Relaxed structures: SnGe

Films of SnGe with (11-20) faces were cut to different thicknesses. Each has the bulk's composition, and bare surfaces. The in-plane lattice was held at the bulk's, and all atoms relaxed.

SnGe (P63/mmc), relaxed in PBE (VASP):
{"group": "P6_3/mmc", "cell": {"a": 4.1, "c": 6.903}, "sites": [["Ge", "2c", "1/3", "2/3", 0.25], ["Sn", "2a", 0, 0, 0]]}

The (11-20) surface of SnGe (P63/mmc), 4.1 Å film, relaxed in PBE (VASP):
8
Lattice="6.9028 0 0 0 7.1022 0 0 0 15.0503" pbc="T T F"
Ge 5.177 1.775 6.002
Ge 1.726 5.328 6.002
Sn 0 0 7.526
Sn 3.451 0 7.526
Sn 0 3.551 7.524
Sn 3.451 3.551 7.524
Ge 1.726 1.776 9.049
Ge 5.177 5.326 9.049

The (11-20) surface of SnGe (P63/mmc), 6.2 Å film, relaxed in PBE (VASP):
12
Lattice="6.9028 0 0 0 7.1022 0 0 0 17.1006" pbc="T T F"
Ge 5.177 1.28 6.406
Ge 1.726 5.822 6.406
Sn 0 3.551 6.795
Sn 3.451 3.551 6.795
Sn 0 0 8.55
Sn 3.451 0 8.55
Ge 1.726 2.253 8.55
Ge 5.177 4.849 8.55
Sn 0 3.551 10.306
Sn 3.451 3.551 10.306
Ge 5.177 1.28 10.695
Ge 1.726 5.822 10.695

The (11-20) surface of SnGe (P63/mmc), 8.2 Å film, relaxed in PBE (VASP):
16
Lattice="6.9028 0 0 0 7.1022 0 0 0 19.1509" pbc="T T F"
Ge 5.177 1.508 6.255
Ge 1.726 5.595 6.255
Sn 0 3.551 7.067
Sn 3.451 3.551 7.067
Sn 0 0 8.243
Sn 3.451 0 8.243
Ge 1.726 2.227 8.88
Ge 5.177 4.875 8.88
Ge 5.177 1.324 10.271
Ge 1.726 5.778 10.271
Sn 0 3.551 10.908
Sn 3.451 3.551 10.908
Sn 0 0 12.084
Sn 3.451 0 12.084
Ge 1.726 2.044 12.895
Ge 5.177 5.059 12.895
